Ba2TiSTe2Se (Immm)

Ba2TiSTe2Se was built from Ba2ZrSSe3 (Immm) by replacing 66.7% of the Se by Te in an ordered pattern, then replacing Zr by Ti.

How was it computed?
We optimised the atoms and lattice with plane-wave r2SCAN in VASP, keeping the symmetry. We then ran the hybrid HSE06 (VASP) on the result. For comparison we relaxed it with PBEsol (VASP) and the machine-learned potential PET-MAD-S 1.6.

Computing times, on virtual CPUs of a shared Intel Xeon server
Method | k-points | One run
r2SCAN (VASP) | 7×7×7 | not given
r2SCAN (GPAW) | 7×7×7 | 14 min on 8 CPUs
PBEsol (VASP) | 7×7×7 | not given
MS2 (GPAW) | 7×7×7 | 21 min on 6 CPUs
MS-PBEl (VASP) | 7×7×7 | not given
HSE06 (VASP) | 6×6×6 | not given
PET-MAD-S 1.6 | n/a | under 1 s on 1 CPU
One run is the wall time to compute the 7-atom cell from scratch, at fixed geometry with those k-points, plus any analysis of its bands, orbitals and charges, which differs between methods. HSE06 (VASP) takes its exact exchange from every second k-point along each axis.

A machine-learned potential finds that this structure, once disturbed, distorts and gains at least 6 meV per atom. The formation energy's elemental references include the S8 molecule. HSE06 tends to make a metal's bands too wide and its moments too large, so a GGA is often nearer to measurement. The density of states is a broadened average over interpolated bands, and can be 20% or more from the value at the Fermi level itself.

Where are the atoms?
The crystal is orthorhombic (Immm). Its primitive cell in POSCAR format:
Ba2TiSTe2Se
1.0
-4.848 0 0
0 5.0882 0
2.424 -2.5441 -8.7313
S Se Te Ti Ba
1 1 2 1 2
Direct
0.5 0 0
0 0.5 0
0.8357 0.8357 0.6714
0.1643 0.1643 0.3286
0 0 0
0.6322 0.6322 0.2644
0.3678 0.3678 0.7356

What is known of its stability?
At 0 K, PET-MAD-S 1.6 finds it unstable, with imaginary vibration at the zone centre (down to 78i cm⁻¹).

What does the calculation predict?
Method | Formation energy (eV/atom) | Volume per atom (Å³) | Bulk modulus (GPa) | Density of states at E_F (states/eV per atom)
r2SCAN | −1.816 | 30.77 | n/a | 0.13
HSE06 | n/a | n/a | n/a | 0.02
PBEsol | −1.583 | 29.24 | n/a | 0.17
PET-MAD-S 1.6 | −1.868 | 30.63 | 45 | n/a

It has no band gap in r2SCAN. It has none in HSE06 either.